Relaxed structures: Hf3CrCo8

One point defect at a time was put into Hf3CrCo8: Cr-on-Co antisite (site 4 of 4); Hf vacancy (next to 12 Co, 3 Cr and 1 Hf). The perfect cell has 36 atoms. Its lattice was held, and the atoms relaxed.

Hf3CrCo8 (R3m), spin-polarized, relaxed in r2SCAN:
{"group": "R3m", "cell": {"a": 4.828, "c": 23.693}, "sites": [["Co", "3a", 0, 0, 0.1822], ["Co", "3a", 0, 0, 0.6819], ["Co", "9b", 0.0001, 0.5001, 0.4319], ["Co", "9b", 0.0002, 0.5001, 0.9318], ["Cr", "3a", 0, 0, 0.367], ["Hf", "3a", 0, 0, 0.4875], ["Hf", "3a", 0, 0, 0.8703], ["Hf", "3a", 0, 0, 0.9992]]}

Hf3CrCo8 (R3m), spin-polarized, relaxed in PBEsol:
{"group": "R3m", "cell": {"a": 4.747, "c": 23.236}, "sites": [["Co", "3a", 0, 0, 0.1817], ["Co", "3a", 0, 0, 0.6823], ["Co", "9b", 0.0017, 0.5009, 0.9325], ["Co", "9b", 0.003, 0.5015, 0.4314], ["Cr", "3a", 0, 0, 0.3662], ["Hf", "3a", 0, 0, 0.4874], ["Hf", "3a", 0, 0, 0.8703], ["Hf", "3a", 0, 0, 0.9995]]}

A neutral Cr-on-Co antisite (site 4 of 4) in Hf3CrCo8 (R3m), 36-atom cell, spin-polarized, relaxed in r2SCAN:
36
Lattice="-2.4141 1.3938 7.8977 7.2424 -4.1814 0 7.2424 4.1814 0" pbc="T T T"
Co 4.836 -2.786 0.35
Co 2.417 1.386 0.35
Co 7.229 1.402 0.335
Cr 7.241 -1.383 0.804
Cr 4.819 2.793 0.808
Cr 9.646 2.783 0.804
Co 4.825 -1.391 2.336
Co 9.658 -1.409 2.322
Co 1.203 0.698 2.336
Co 3.62 0.705 2.331
Co 6.02 0.702 2.331
Cr 8.436 0.705 2.336
Co 10.877 0.703 2.322
Co 13.27 0.694 2.331
Co 7.231 2.798 2.331
Hf 2.431 -1.377 3.684
Hf 7.236 -1.417 3.684
Hf 4.838 2.782 3.665
Co 4.828 0.005 4.322
Co 9.667 -0.006 4.318
Co 7.238 4.179 4.322
Hf 2.425 1.394 4.832
Hf 7.256 1.386 4.82
Hf 12.076 1.384 4.832
Co 1.207 -0.693 6.283
Co 3.625 -0.697 6.286
Co 6.031 -0.699 6.283
Co 8.454 -0.707 6.285
Co 0.002 1.391 6.286
Co 4.824 1.389 6.276
Co 9.667 1.395 6.285
Co 3.618 3.486 6.276
Co 6.038 3.49 6.276
Hf 7.261 1.383 7.849
Hf 4.82 -2.778 7.874
Hf 2.402 1.396 7.874

A neutral Cr-on-Co antisite (site 4 of 4) in Hf3CrCo8 (R3m), 36-atom cell, spin-polarized, relaxed in PBEsol (doubtful):
36
Lattice="-2.3737 1.3704 7.7452 7.121 -4.1113 0 7.121 4.1113 0" pbc="T T T"
Hf 0.012 -0.004 0.002
Hf 4.757 -0.008 0.002
Co 7.142 1.358 0.347
Co 4.761 -2.74 0.364
Co 2.38 1.358 0.364
Cr 7.152 -1.35 0.777
Cr 4.775 2.725 0.773
Cr 9.493 2.704 0.777
Co 9.443 -1.37 2.242
Cr 8.317 0.68 2.216
Co 10.655 0.73 2.242
Co 4.741 -1.384 2.292
Co 1.196 0.697 2.292
Co 3.55 0.696 2.277
Co 5.967 0.668 2.3
Co 13.041 0.689 2.277
Co 7.152 2.721 2.3
Hf 7.081 -1.413 3.631
Hf 2.39 -1.315 3.631
Hf 4.72 2.757 3.556
Co 4.748 0.006 4.229
Co 9.428 0.038 4.209
Co 7.116 4.108 4.229
Hf 2.376 1.402 4.748
Hf 7.1 1.382 4.719
Hf 11.842 1.352 4.748
Co 1.189 -0.67 6.18
Co 3.571 -0.676 6.191
Co 5.922 -0.694 6.18
Co 8.317 -0.692 6.173
Co -0.003 1.357 6.191
Co 4.747 1.363 6.174
Co 9.505 1.366 6.173
Co 3.554 3.43 6.162
Co 5.941 3.431 6.174
Hf 7.178 1.338 7.647

A neutral Hf vacancy (next to 12 Co, 3 Cr and 1 Hf) in Hf3CrCo8 (R3m), 36-atom cell, spin-polarized, relaxed in r2SCAN:
35
Lattice="-2.4141 1.3938 7.8977 7.2424 -4.1814 0 7.2424 4.1814 0" pbc="T T T"
Co 2.424 1.398 0.347
Co 7.244 1.383 0.347
Co 4.803 -2.773 0.368
Cr 7.231 -1.557 0.747
Cr 2.289 -1.321 0.749
Cr 4.964 2.879 0.747
Co 1.214 0.678 2.246
Co 7.263 2.791 2.246
Co 6.043 -3.489 2.268
Co 9.631 -1.395 2.336
Co 3.629 0.712 2.336
Co 6.024 0.719 2.336
Co 8.44 0.683 2.336
Co 4.835 -1.393 2.373
Co 10.867 0.69 2.373
Hf 7.174 -1.461 3.652
Hf 2.475 -1.429 3.651
Hf 4.852 2.88 3.652
Co 0.025 -0.014 4.278
Co 4.829 0.024 4.314
Co 9.636 -0.013 4.314
Hf 2.428 1.395 4.79
Hf 7.248 1.381 4.79
Hf 4.818 -2.782 5.235
Co 1.187 -0.685 6.274
Co 3.591 -0.655 6.292
Co 6.059 -0.653 6.281
Co 8.463 -0.69 6.29
Co 0.046 1.392 6.268
Co 4.829 1.379 6.29
Co 9.605 1.399 6.292
Co 3.595 3.442 6.281
Co 6.059 3.445 6.268
Hf 2.411 1.395 7.894
Hf 7.24 1.396 7.894

A neutral Hf vacancy (next to 12 Co, 3 Cr and 1 Hf) in Hf3CrCo8 (R3m), 36-atom cell, spin-polarized, relaxed in PBEsol:
35
Lattice="-2.3737 1.3704 7.7452 7.121 -4.1113 0 7.121 4.1113 0" pbc="T T T"
Hf 4.748 -0.008 0.04
Hf 9.502 0.004 0.04
Co 4.762 -2.749 0.379
Co 2.364 1.363 0.373
Co 7.123 1.383 0.373
Cr 7.129 -1.755 0.564
Cr 2.036 -1.176 0.565
Cr 5.085 2.927 0.564
Co 1.159 0.666 2.237
Co 7.123 2.775 2.237
Co 5.951 -3.436 2.258
Co 4.785 -1.394 2.31
Co 9.445 -1.386 2.291
Co 3.526 0.665 2.29
Co 5.923 0.736 2.291
Co 8.308 0.725 2.29
Co 10.721 0.665 2.31
Hf 2.41 -1.391 3.54
Hf 7.091 -1.377 3.542
Hf 4.738 2.771 3.542
Co 0 0 4.224
Co 4.747 0 4.24
Co 9.495 0.001 4.24
Hf 2.366 1.366 4.751
Hf 7.121 1.38 4.751
Hf 4.751 -2.743 5.019
Co 1.168 -0.674 6.221
Co 3.522 -0.666 6.192
Co 5.977 -0.665 6.186
Co 8.331 -0.673 6.227
Co 4.748 1.344 6.227
Co 0.038 1.396 6.182
Co 9.459 1.394 6.192
Co 3.565 3.379 6.186
Co 5.931 3.381 6.182
